Relaxed structures: PbTe

A uniaxial stress strained PbTe along [001]. Positive strain is tensile. The atoms and the rest of the lattice relaxed, so that the only stress is the imposed one.

PbTe (Fm-3m), -2% uniaxial strain along [001], relaxed in PBE (VASP):
{"group": "I4/mmm", "cell": {"a": 4.65, "c": 6.438}, "sites": [["Pb", "2b", 0, 0, 0.5], ["Te", "2a", 0, 0, 0]]}

PbTe (Fm-3m), -1% uniaxial strain along [001], relaxed in PBE (VASP):
{"group": "I4/mmm", "cell": {"a": 4.647, "c": 6.503}, "sites": [["Pb", "2b", 0, 0, 0.5], ["Te", "2a", 0, 0, 0]]}

PbTe (Fm-3m), +1% uniaxial strain along [001], relaxed in PBE (VASP):
{"group": "I4/mmm", "cell": {"a": 4.643, "c": 6.635}, "sites": [["Pb", "2b", 0, 0, 0.5], ["Te", "2a", 0, 0, 0]]}

PbTe (Fm-3m), +2% uniaxial strain along [001], relaxed in PBE (VASP):
{"group": "I4/mmm", "cell": {"a": 4.64, "c": 6.701}, "sites": [["Pb", "2b", 0, 0, 0.5], ["Te", "2a", 0, 0, 0]]}

PbTe (Fm-3m), +2% uniaxial strain along [001], other dimensions held, relaxed in PBE (VASP):
{"group": "I4/mmm", "cell": {"a": 4.645, "c": 6.701}, "sites": [["Pb", "2b", 0, 0, 0.5], ["Te", "2a", 0, 0, 0]]}
